Relaxed structures: HfSnGe2O8

Biaxial strain was applied to HfSnGe2O8 in the (010) plane. Positive strain is tensile. Indices refer to the conventional cell of the ordered crystal (Cmm2). On the tetragonal axes of the simpler crystal in which Sn and Hf aren't told apart, (010) is of the type {110}. The atoms and the rest of the lattice relaxed, so that the only stress is the imposed one.

HfSnGe2O8 (Cmm2), -2.4% biaxial strain in the (010) plane, relaxed in PBEsol (VASP):
{"group": "Cmm2", "cell": {"a": 6.343, "b": 6.589, "c": 5.977}, "sites": [["Ge", "2a", 0, 0, 0.4925], ["Ge", "2b", 0, 0.5, 0.2581], ["Hf", "2a", 0, 0, 0.0069], ["O", "4d", 0.1867, 0, 0.7305], ["O", "4d", 0.2035, 0, 0.2654], ["O", "4e", 0, 0.2966, 0.4847], ["O", "4e", 0, 0.3119, 0.0187], ["Sn", "2b", 0, 0.5, 0.7439]]}

HfSnGe2O8 (Cmm2), -1.2% biaxial strain in the (010) plane, relaxed in PBEsol (VASP):
{"group": "Cmm2", "cell": {"a": 6.421, "b": 6.562, "c": 6.051}, "sites": [["Ge", "2a", 0, 0, 0.4927], ["Ge", "2b", 0, 0.5, 0.2578], ["Hf", "2a", 0, 0, 0.0072], ["O", "4d", 0.1863, 0, 0.7313], ["O", "4d", 0.2026, 0, 0.2647], ["O", "4e", 0, 0.2975, 0.4846], ["O", "4e", 0, 0.3127, 0.0187], ["Sn", "2b", 0, 0.5, 0.7438]]}

HfSnGe2O8 (Cmm2), +1.2% biaxial strain in the (010) plane, relaxed in PBEsol (VASP):
{"group": "Cmm2", "cell": {"a": 6.514, "b": 6.577, "c": 6.198}, "sites": [["Ge", "2a", 0, 0, 0.5072], ["Ge", "2b", 0, 0.5, 0.7431], ["Hf", "2a", 0, 0, 0.9921], ["O", "4d", 0.1861, 0.5, 0.9811], ["O", "4d", 0.2008, 0.5, 0.5157], ["O", "4e", 0, 0.1854, 0.2671], ["O", "4e", 0, 0.2005, 0.7368], ["Sn", "2b", 0, 0.5, 0.2561]]}

HfSnGe2O8 (Cmm2), +2.4% biaxial strain in the (010) plane, relaxed in PBEsol (VASP):
{"group": "Cmm2", "cell": {"a": 6.492, "b": 6.655, "c": 6.271}, "sites": [["Ge", "2a", 0, 0, 0.5073], ["Ge", "2b", 0, 0.5, 0.7436], ["Hf", "2a", 0, 0, 0.9918], ["O", "4d", 0.1855, 0.5, 0.9809], ["O", "4d", 0.2, 0.5, 0.5159], ["O", "4e", 0, 0.1849, 0.2663], ["O", "4e", 0, 0.1994, 0.7376], ["Sn", "2b", 0, 0.5, 0.2561]]}

HfSnGe2O8 (Cmm2), +2.4% biaxial strain in the (010) plane, other dimensions held, relaxed in PBEsol (VASP):
{"group": "Cmm2", "cell": {"a": 6.537, "b": 6.655, "c": 6.271}, "sites": [["Ge", "2a", 0, 0, 0.5071], ["Ge", "2b", 0, 0.5, 0.7436], ["Hf", "2a", 0, 0, 0.9916], ["O", "4d", 0.1857, 0.5, 0.9811], ["O", "4d", 0.1997, 0.5, 0.5159], ["O", "4e", 0, 0.1847, 0.2663], ["O", "4e", 0, 0.1991, 0.7374], ["Sn", "2b", 0, 0.5, 0.2562]]}
